Relaxed structures: TiMo7N8

One point defect at a time was put into TiMo7N8: Mo vacancy (site 1 of 3); Ti-on-Mo antisite (site 1 of 3); H interstitial. The perfect cell has 32 atoms. Its lattice was held, and the atoms relaxed.

TiMo7N8 (P3m1), relaxed in r2SCAN:
{"group": "P3m1", "cell": {"a": 5.742, "c": 5.598}, "sites": [["Mo", "1a", 0, 0, 0.51], ["Mo", "3d", 0.0267, 0.5133, 0.0098], ["Mo", "3d", 0.5132, 0.0264, 0.5078], ["N", "1b", "1/3", "2/3", 0.2834], ["N", "1c", "2/3", "1/3", 0.7823], ["N", "3d", 0.1651, 0.3301, 0.7552], ["N", "3d", 0.3323, 0.1661, 0.2473], ["Ti", "1a", 0, 0, 0.0098]]}

TiMo7N8 (P3m1), relaxed in PBE:
{"group": "P3m1", "cell": {"a": 5.738, "c": 5.638}, "sites": [["Mo", "1a", 0, 0, 0.5115], ["Mo", "3d", 0.0176, 0.5088, 0.0086], ["Mo", "3d", 0.5085, 0.0171, 0.5075], ["N", "1b", "1/3", "2/3", 0.2749], ["N", "1c", "2/3", "1/3", 0.7747], ["N", "3d", 0.1651, 0.3303, 0.757], ["N", "3d", 0.3324, 0.1662, 0.2514], ["Ti", "1a", 0, 0, 0.0116]]}

A neutral Mo vacancy (site 1 of 3) in TiMo7N8 (P3m1), 32-atom cell, relaxed in r2SCAN:
31
Lattice="5.742 0 0 -2.871 4.9727 0 0 0 11.1962" pbc="T T T"
Mo 1.318 2.554 0.062
N 2.892 1.645 1.263
N -0.009 1.631 1.368
N -1.461 4.159 1.433
N 1.454 4.165 1.368
Mo 5.603 0.08 2.75
Mo 2.95 0.128 2.751
Mo 4.235 2.354 2.751
N -0.018 3.325 4.007
N 1.438 0.788 4.174
N 2.908 3.333 4.174
N 4.312 0.825 4.253
Mo 1.326 2.55 5.407
Mo -1.336 2.61 5.521
Mo -0.058 4.825 5.521
Ti -2.817 4.942 5.53
N 2.885 1.65 6.808
N 0.024 1.659 6.935
N 1.446 4.122 6.935
N -1.467 4.162 7.01
Mo 2.924 0.113 8.344
Mo 5.636 0.061 8.334
Mo 1.566 2.411 8.349
Mo 4.236 2.384 8.344
N 0.018 3.305 9.646
N 1.434 0.825 9.795
N 4.299 0.833 9.84
N 2.873 3.319 9.795
Mo -1.334 2.55 11.161
Mo -0.005 4.853 11.161
Ti -2.848 4.959 11.156

A neutral Mo vacancy (site 1 of 3) in TiMo7N8 (P3m1), 32-atom cell, relaxed in PBE:
31
Lattice="5.7382 0 0 -2.8691 4.9695 0 0 0 11.2758" pbc="T T T"
Mo 1.379 2.517 0.072
N 2.879 1.651 1.314
N -0.01 1.641 1.373
N -1.46 4.156 1.419
N 1.443 4.158 1.373
Mo 2.94 0.091 2.769
Mo 5.63 0.062 2.761
Mo 4.26 2.378 2.769
N -0.014 3.321 4.084
N 1.441 0.787 4.188
N 2.908 3.328 4.188
N 4.303 0.828 4.254
Mo 1.373 2.52 5.47
Mo -1.372 2.585 5.562
Ti -2.829 4.946 5.562
Mo -0.056 4.865 5.562
N 2.878 1.651 6.909
N 0.016 1.654 6.978
N 1.445 4.128 6.978
N -1.462 4.157 7.043
Mo 5.659 0.046 8.388
Mo 2.917 0.073 8.403
Mo 1.497 2.448 8.417
Mo 4.265 2.407 8.403
N 1.432 0.824 9.84
N 0.01 3.307 9.757
N 2.871 3.317 9.84
N 4.298 0.831 9.882
Mo -1.379 2.539 11.239
Mo -0.019 4.894 11.239
Ti -2.848 4.957 11.23

A neutral Ti-on-Mo antisite (site 1 of 3) in TiMo7N8 (P3m1), 32-atom cell, relaxed in r2SCAN:
32
Lattice="5.742 0 0 -2.871 4.9727 0 0 0 11.1962" pbc="T T T"
N 2.833 1.679 1.255
N -1.421 4.136 1.331
N -0.002 1.627 1.399
N 1.461 4.161 1.399
Mo 2.858 0.112 2.749
Mo 4.203 2.442 2.749
Mo -2.76 4.909 2.747
Ti 1.491 2.455 2.756
N -0.01 3.321 4.03
N 1.439 0.848 4.209
N 4.333 0.813 4.168
N 2.856 3.303 4.209
Ti 5.72 0.013 5.542
Mo -1.322 2.53 5.531
Mo 1.306 2.561 5.53
Mo 0.019 4.852 5.531
N 2.86 1.664 6.818
N -1.435 4.144 6.93
N -0.007 1.634 6.986
N 1.452 4.162 6.986
Mo 2.809 0.123 8.349
Mo 4.169 2.478 8.349
Mo -2.782 4.921 8.346
Mo 1.545 2.423 8.354
N -0.018 3.325 9.63
N 4.316 0.823 9.748
N 1.424 0.844 9.83
N 2.852 3.317 9.83
Ti 5.718 0.014 11.15
Mo -1.323 2.496 11.14
Mo 0.048 4.871 11.14
Mo 1.303 2.563 11.175

A neutral Ti-on-Mo antisite (site 1 of 3) in TiMo7N8 (P3m1), 32-atom cell, relaxed in PBE:
32
Lattice="5.7382 0 0 -2.8691 4.9695 0 0 0 11.2758" pbc="T T T"
N 2.845 1.67 1.314
N 0.002 1.641 1.375
N -1.44 4.144 1.363
N 1.449 4.148 1.375
Mo 2.882 0.06 2.775
Mo 4.258 2.444 2.775
Ti 1.457 2.472 2.774
Mo -2.841 4.953 2.758
N 0 3.313 4.101
N 1.44 0.836 4.2
N 4.318 0.82 4.213
N 2.865 3.304 4.2
Ti 5.737 0.001 5.572
Mo -1.369 2.527 5.583
Mo 1.358 2.529 5.57
Mo -0.004 4.892 5.583
N 2.864 1.659 6.914
N 0.001 1.641 7.001
N -1.445 4.148 7.013
N 1.449 4.149 7.001
Mo 5.721 0.01 8.393
Mo 2.878 0.084 8.412
Mo 1.499 2.448 8.414
Mo 4.236 2.435 8.412
N -0.005 3.316 9.742
N 1.432 0.828 9.853
N 4.31 0.825 9.857
N 2.868 3.315 9.853
Mo -1.369 2.511 11.229
Mo 1.367 2.524 11.248
Mo 0.01 4.9 11.229
Ti -2.863 4.966 11.217

A neutral H interstitial in TiMo7N8 (P3m1), 32-atom cell, relaxed in r2SCAN:
33
Lattice="5.742 0 0 -2.871 4.9727 0 0 0 11.1962" pbc="T T T"
N 2.879 1.609 1.193
N 1.441 4.094 1.244
N 0.004 1.582 1.37
N -1.453 4.106 1.37
Mo 2.879 0.076 2.729
Mo 1.551 2.376 2.729
Mo 2.853 4.91 2.698
Mo 4.182 2.362 2.755
H 1.481 4.118 3.29
N -0.027 3.247 4.018
N 1.419 0.767 4.149
N 4.311 0.831 4.275
N 2.921 3.239 4.275
Mo 1.322 2.47 5.528
Mo -0.025 4.803 5.528
Ti -2.845 4.935 5.525
Mo -1.298 2.513 5.565
N 2.88 1.61 6.809
N 1.431 4.088 6.914
N 0.01 1.579 6.99
N -1.453 4.112 6.99
Mo 2.925 0.069 8.332
Mo 1.568 2.419 8.332
Mo 4.194 2.369 8.345
Mo 2.775 4.865 8.324
N 0.007 3.266 9.595
N 1.42 0.767 9.729
N 4.318 0.785 9.809
N 2.884 3.268 9.809
Mo -1.3 2.512 11.134
Mo 1.318 2.474 11.099
Mo -0.024 4.798 11.099
Ti -2.844 4.936 11.104

A neutral H interstitial in TiMo7N8 (P3m1), 32-atom cell, relaxed in PBE:
33
Lattice="5.7382 0 0 -2.8691 4.9695 0 0 0 11.2758" pbc="T T T"
N 2.871 1.605 1.24
N 1.448 4.096 1.256
N 0.001 1.587 1.362
N -1.449 4.097 1.362
Mo 2.887 4.927 2.709
Mo 2.866 0.035 2.752
Mo 1.509 2.385 2.752
Mo 4.204 2.374 2.772
H 1.481 4.115 3.333
N -0.037 3.239 4.089
N 1.429 0.772 4.181
N 4.305 0.824 4.276
N 2.912 3.237 4.276
Mo -1.335 2.489 5.6
Mo 1.354 2.468 5.575
Mo -0.009 4.829 5.575
Ti 2.881 4.923 5.554
N 2.873 1.606 6.892
N 0.008 1.583 7.014
N -1.449 4.106 7.014
N 1.441 4.092 6.972
Mo 2.895 0.033 8.395
Mo 1.522 2.411 8.395
Mo 4.222 2.385 8.404
Mo 2.827 4.892 8.371
N 0.006 3.263 9.702
N 1.427 0.771 9.803
N 4.311 0.78 9.85
N 2.876 3.264 9.85
Mo -1.338 2.488 11.212
Mo 1.355 2.458 11.191
Mo -0.017 4.835 11.191
Ti 2.878 4.922 11.173
